Relaxed structures: Sr2GaSbO6

In Sr2GaSbO6, every Sb atom was replaced by P, Nb or Ta. Each began in the structure of Sr2GaSbO6, and the atoms and the lattice relaxed within its symmetry.

Sr2GaSbO6 (I4/m), relaxed in r2SCAN:
{"group": "I4/m", "cell": {"a": 5.535, "c": 7.961}, "sites": [["Ga", "2a", 0, 0, 0], ["O", "4e", 0, 0, 0.2513], ["O", "8h", 0.2151, 0.2846, 0], ["Sb", "2b", 0, 0, 0.5], ["Sr", "4d", 0, 0.5, 0.25]]}

Sr2GaPO6 (Fm-3m), relaxed in PBEsol:
{"group": "Fm-3m", "cell": {"a": 7.45}, "sites": [["Ga", "4a", 0, 0, 0], ["O", "24e", 0, 0, 0.2669], ["P", "4b", 0, 0, 0.5], ["Sr", "8c", 0.25, 0.25, 0.25]]}

Sr2GaTaO6 (I4/m), relaxed in r2SCAN:
{"group": "I4/m", "cell": {"a": 5.561, "c": 7.927}, "sites": [["Ga", "2a", 0, 0, 0], ["O", "4e", 0, 0, 0.2503], ["O", "8h", 0.2222, 0.2777, 0], ["Sr", "4d", 0, 0.5, 0.25], ["Ta", "2b", 0, 0, 0.5]]}

Sr2GaPO6 (I4/m), held on the lattice of Sr2GaSbO6, relaxed in r2SCAN:
{"group": "I4/m", "cell": {"a": 5.535, "c": 7.961}, "sites": [["Ga", "2a", 0, 0, 0], ["O", "4e", 0, 0, 0.294], ["O", "8h", 0.2344, 0.7483, 0.5], ["P", "2b", 0, 0, 0.5], ["Sr", "4d", 0, 0.5, 0.25]]}

Sr2GaPO6 (I4/m), held on the lattice of Sr2GaSbO6, relaxed in PBEsol:
{"group": "I4/m", "cell": {"a": 5.519, "c": 7.997}, "sites": [["Ga", "2a", 0, 0, 0], ["O", "4e", 0, 0, 0.2927], ["O", "8h", 0.22, 0.7369, 0.5], ["P", "2b", 0, 0, 0.5], ["Sr", "4d", 0, 0.5, 0.25]]}
